Relaxed structures: Ir5Ni

In Ir5Ni, a fraction x of the Ni atoms was replaced by Ag. Every composition used one cell of 12 atoms with 2 of these sites, and the atoms and the lattice relaxed.

Ir5Ni (P4/mmm), relaxed in TM (VASP):
{"group": "P4/mmm", "cell": {"a": 2.703, "c": 11.086}, "sites": [["Ir", "1a", 0, 0, 0], ["Ir", "2g", 0, 0, 0.3445], ["Ir", "2h", 0.5, 0.5, 0.1739], ["Ni", "1d", 0.5, 0.5, 0.5]]}

Ir5Ni (P4/mmm), relaxed in HSEsol (our DFT code):
{"group": "P4/mmm", "cell": {"a": 2.682, "c": 10.971}, "sites": [["Ir", "1a", 0, 0, 0], ["Ir", "2g", 0, 0, 0.3447], ["Ir", "2h", 0.5, 0.5, 0.1746], ["Ni", "1d", 0.5, 0.5, 0.5]]}

Ir10NiAg (I4/mmm), relaxed in PBEsol (our DFT code):
{"group": "I4/mmm", "cell": {"a": 3.829, "c": 22.882}, "sites": [["Ag", "2a", 0, 0, 0], ["Ir", "4d", 0, 0.5, 0.25], ["Ir", "4e", 0, 0, 0.1655], ["Ir", "4e", 0, 0, 0.3344], ["Ir", "8g", 0, 0.5, 0.0846], ["Ni", "2b", 0, 0, 0.5]]}

Ir10NiAg (I4/mmm), relaxed in TM (VASP):
{"group": "I4/mmm", "cell": {"a": 3.834, "c": 22.892}, "sites": [["Ag", "2b", 0, 0, 0.5], ["Ir", "4d", 0, 0.5, 0.25], ["Ir", "4e", 0, 0, 0.1657], ["Ir", "4e", 0, 0, 0.3345], ["Ir", "8g", 0, 0.5, 0.0846], ["Ni", "2a", 0, 0, 0]]}

Ir10NiAg (I4/mmm), relaxed in r2SCAN+rVV10 (our DFT code):
{"group": "I4/mmm", "cell": {"a": 3.834, "c": 22.897}, "sites": [["Ag", "2b", 0, 0, 0.5], ["Ir", "4d", 0, 0.5, 0.25], ["Ir", "4e", 0, 0, 0.1656], ["Ir", "4e", 0, 0, 0.3345], ["Ir", "8g", 0, 0.5, 0.0847], ["Ni", "2a", 0, 0, 0]]}

Ir10NiAg (I4/mmm), relaxed in HSE06 (our DFT code):
{"group": "I4/mmm", "cell": {"a": 3.827, "c": 22.913}, "sites": [["Ag", "2a", 0, 0, 0], ["Ir", "4d", 0, 0.5, 0.25], ["Ir", "4e", 0, 0, 0.1656], ["Ir", "4e", 0, 0, 0.3345], ["Ir", "8g", 0, 0.5, 0.0856], ["Ni", "2b", 0, 0, 0.5]]}

Ir10NiAg (I4/mmm), relaxed in HSEsol (our DFT code):
{"group": "I4/mmm", "cell": {"a": 3.804, "c": 22.721}, "sites": [["Ag", "2a", 0, 0, 0], ["Ir", "4d", 0, 0.5, 0.25], ["Ir", "4e", 0, 0, 0.1654], ["Ir", "4e", 0, 0, 0.3347], ["Ir", "8g", 0, 0.5, 0.0851], ["Ni", "2b", 0, 0, 0.5]]}

Ir5Ag (P4/mmm), relaxed in HSEsol (our DFT code):
{"group": "P4/mmm", "cell": {"a": 2.697, "c": 11.745}, "sites": [["Ag", "1d", 0.5, 0.5, 0.5], ["Ir", "1a", 0, 0, 0], ["Ir", "2g", 0, 0, 0.317], ["Ir", "2h", 0.5, 0.5, 0.164]]}
